Hexagonal NiAuPd3Ga from first principles

This crystal was built from NiAuCu3In (P-6m2; itself made from Cu2In by substitution) by replacing Cu by Pd, then replacing In by Ga.

Method
The geometry is from r2SCAN (VASP, 450 eV cutoff) under symmetry constraints. Single-point runs followed with the hybrid HSE06 (VASP) and PBEsol+SOC (VASP). Values from PBEsol (VASP) follow a separate relaxation.

Computing times, on virtual CPUs of a shared Intel Xeon server
Method | k-points | One run
r2SCAN (VASP) | 9×9×7 | not given
r2SCAN (GPAW) | 9×9×7 | 5.8 min on 2 CPUs
PBEsol (VASP) | 9×9×7 | not given
PBEsol+SOC (VASP) | 9×9×7 | not given
LAK (VASP) | 9×9×7 | not given
HSE06 (VASP) | 8×8×6 | not given
RPA@r2SCAN (VASP) | n/a | not given
PBEsol+DMFT (w2dynamics) | 14×14×10 | not given
One run is the wall time to compute the 6-atom cell from scratch, at fixed geometry with those k-points, plus any analysis of its bands, orbitals and charges, which differs between methods. HSE06 (VASP) takes its exact exchange from every second k-point along each axis. The RPA's time for a cell covers about twenty starts of its program, on the primitive cell and several k-meshes, which count as one run. DMFT's k-points and times are for primitive cells, which can have fewer atoms, and one run covers its bands and all the iterations of its loop.

A machine-learned potential finds that this structure, once disturbed, distorts and gains at least 55 meV per atom. The properties listed below are for a state with no moment on Ni. HSE06 tends to make a metal's bands too wide and its moments too large, so a GGA is often nearer to measurement. The density of states is a broadened average over interpolated bands, and can be 20% or more from the value at the Fermi level itself.

Structure
data_NiAuPd3Ga
_symmetry_space_group_name_H-M 'P-6m2'
_symmetry_Int_Tables_number 187
_cell_length_a 4.408
_cell_length_b 4.408
_cell_length_c 5.281
_cell_angle_alpha 90
_cell_angle_beta 90
_cell_angle_gamma 120
loop_
_atom_site_label
_atom_site_fract_x
_atom_site_fract_y
_atom_site_fract_z
Ni1 0.6667 0.3333 0
Pd1 0 0 0.2447
Pd2 0.3333 0.6667 0.5
Ga1 0.3333 0.6667 0
Au1 0.6667 0.3333 0.5

Properties
Method | Formation energy (eV/atom) | Volume per atom (Å³) | Density of states at E_F (states/eV per atom)
r2SCAN | −0.172 | 14.81 | 0.48
HSE06 | n/a | n/a | 0.27
PBEsol | −0.187 | 14.46 | 0.57
PBEsol+SOC | n/a | n/a | 0.61

It has no band gap in r2SCAN, and the states at the Fermi level are mainly Pd d and Ni d. It has none in HSE06 either. Dynamical mean-field theory (PBEsol+DMFT in w2dynamics; U = 8.5 eV and J = 0.93 eV on Ni d; U = 5.1 eV and J = 0.7 eV on Pd d) describes the paramagnet at 600 K. Such results depend on U and J. The paramagnet is a Fermi liquid. It has a mass enhancement of 1.5 and no large unscreened d moment.

Stability
At 0 K, the machine-learned potential PET-OMat-S finds it unstable, with imaginary vibration at the zone centre (down to 62i cm⁻¹). The RPA's numerical error is about 5 meV per atom in a crystal with a clear gap and 15 in one without, or at times three times that, so it doesn't resolve smaller differences. Its formation energies count from magnetic elements whose own energies can be 0.1 to 0.2 eV per atom off. In RPA@r2SCAN (VASP), at the r2SCAN geometry, this crystal's formation energy from the elements is −0.214 eV/atom.